Relaxed structures: Sr3B2O6

In Sr3B2O6, every B atom was replaced by Al or Ga. Each began in the structure of Sr3B2O6, and the atoms and the lattice relaxed within its symmetry.

Sr3B2O6 (R-3c), relaxed in r2SCAN (VASP):
{"group": "R-3c", "cell": {"a": 9.075, "c": 12.522}, "sites": [["B", "12c", 0, 0, 0.1156], ["O", "36f", 0.01, 0.1581, 0.3857], ["Sr", "18e", 0, 0.3547, 0.25]]}

Sr3B2O6 (R-3c), relaxed in PBEsol (VASP):
{"group": "R-3c", "cell": {"a": 9.028, "c": 12.437}, "sites": [["B", "12c", 0, 0, 0.115], ["O", "36f", 0.0101, 0.1593, 0.3862], ["Sr", "18e", 0, 0.3548, 0.25]]}

Sr3B2O6 (R-3c), relaxed in MS1 (VASP):
{"group": "R-3c", "cell": {"a": 9.096, "c": 12.792}, "sites": [["B", "12c", 0, 0, 0.1159], ["O", "36f", 0.009, 0.1573, 0.3852], ["Sr", "18e", 0, 0.3527, 0.25]]}

Sr3Al2O6 (R-3c), relaxed in PBEsol (VASP):
{"group": "R-3c", "cell": {"a": 9.723, "c": 12.103}, "sites": [["Al", "12c", 0, 0, 0.1186], ["O", "36f", 0.0221, 0.1853, 0.3884], ["Sr", "18e", 0, 0.3589, 0.25]]}

Sr3Al2O6 (R-3c), relaxed in MS1 (VASP):
{"group": "R-3c", "cell": {"a": 9.811, "c": 12.356}, "sites": [["Al", "12c", 0, 0, 0.1183], ["O", "36f", 0.0209, 0.1826, 0.3877], ["Sr", "18e", 0, 0.3568, 0.25]]}

Sr3Ga2O6 (R-3c), relaxed in PBEsol (VASP):
{"group": "R-3c", "cell": {"a": 9.81, "c": 12.095}, "sites": [["Ga", "12c", 0, 0, 0.1187], ["O", "36f", 0.0242, 0.1921, 0.3898], ["Sr", "18e", 0, 0.3616, 0.25]]}
